Relaxed structures: MgAl2Se2S2

In MgAl2Se2S2, every Mg atom was replaced by Ca or Zn. Each began in the structure of MgAl2Se2S2, and the atoms and the lattice relaxed within its symmetry.

MgAl2Se2S2 (P-4), relaxed in HSE06 (VASP):
{"group": "P-4", "cell": {"a": 5.655, "c": 10.409}, "sites": [["Al", "1b", 0, 0, 0.5], ["Al", "1c", 0.5, 0.5, 0], ["Al", "2g", 0, 0.5, 0.2606], ["Mg", "1a", 0, 0, 0], ["Mg", "1d", 0.5, 0.5, 0.5], ["S", "4h", 0.221, 0.2476, 0.3776], ["Se", "4h", 0.259, 0.2681, 0.8593]]}

MgAl2Se2S2 (P-4), relaxed in PBEsol (VASP):
{"group": "P-4", "cell": {"a": 5.618, "c": 10.321}, "sites": [["Al", "1b", 0, 0, 0.5], ["Al", "1c", 0.5, 0.5, 0], ["Al", "2g", 0, 0.5, 0.2598], ["Mg", "1a", 0, 0, 0], ["Mg", "1d", 0.5, 0.5, 0.5], ["S", "4h", 0.2265, 0.2429, 0.3748], ["Se", "4h", 0.2519, 0.2746, 0.856]]}

MgAl2Se2S2 (P-4), relaxed in r2SCAN (VASP):
{"group": "P-4", "cell": {"a": 5.647, "c": 10.409}, "sites": [["Al", "1b", 0, 0, 0.5], ["Al", "1c", 0.5, 0.5, 0], ["Al", "2g", 0, 0.5, 0.2606], ["Mg", "1a", 0, 0, 0], ["Mg", "1d", 0.5, 0.5, 0.5], ["S", "4h", 0.2217, 0.2472, 0.3775], ["Se", "4h", 0.2581, 0.2685, 0.8591]]}

CaAl2Se2S2 (P-4), unstable to distortion according to a learned potential, relaxed in PBEsol (VASP):
{"group": "P-4", "cell": {"a": 6.404, "c": 8.123}, "sites": [["Al", "1b", 0, 0, 0.5], ["Al", "1c", 0.5, 0.5, 0], ["Al", "2g", 0, 0.5, 0.2623], ["Ca", "1a", 0, 0, 0], ["Ca", "1d", 0.5, 0.5, 0.5], ["S", "4h", 0.1954, 0.2314, 0.3555], ["Se", "4h", 0.2825, 0.7145, 0.1655]]}

CaAl2Se2S2 (P-4), unstable to distortion according to a learned potential, relaxed in r2SCAN (VASP):
{"group": "P-4", "cell": {"a": 6.406, "c": 8.539}, "sites": [["Al", "1b", 0, 0, 0.5], ["Al", "1c", 0.5, 0.5, 0], ["Al", "2g", 0, 0.5, 0.2637], ["Ca", "1a", 0, 0, 0], ["Ca", "1d", 0.5, 0.5, 0.5], ["S", "4h", 0.1896, 0.2371, 0.3646], ["Se", "4h", 0.2768, 0.7077, 0.1575]]}

ZnAl2Se2S2 (P-4), relaxed in PBEsol (VASP):
{"group": "P-4", "cell": {"a": 5.401, "c": 10.526}, "sites": [["Al", "1b", 0, 0, 0.5], ["Al", "1c", 0.5, 0.5, 0], ["Al", "2g", 0, 0.5, 0.2588], ["S", "4h", 0.2434, 0.245, 0.3759], ["Se", "4h", 0.2357, 0.2719, 0.8595], ["Zn", "1a", 0, 0, 0], ["Zn", "1d", 0.5, 0.5, 0.5]]}

ZnAl2Se2S2 (P-4), relaxed in r2SCAN (VASP):
{"group": "P-4", "cell": {"a": 5.448, "c": 10.587}, "sites": [["Al", "1b", 0, 0, 0.5], ["Al", "1c", 0.5, 0.5, 0], ["Al", "2g", 0, 0.5, 0.2595], ["S", "4h", 0.2368, 0.2486, 0.378], ["Se", "4h", 0.2435, 0.2666, 0.8617], ["Zn", "1a", 0, 0, 0], ["Zn", "1d", 0.5, 0.5, 0.5]]}
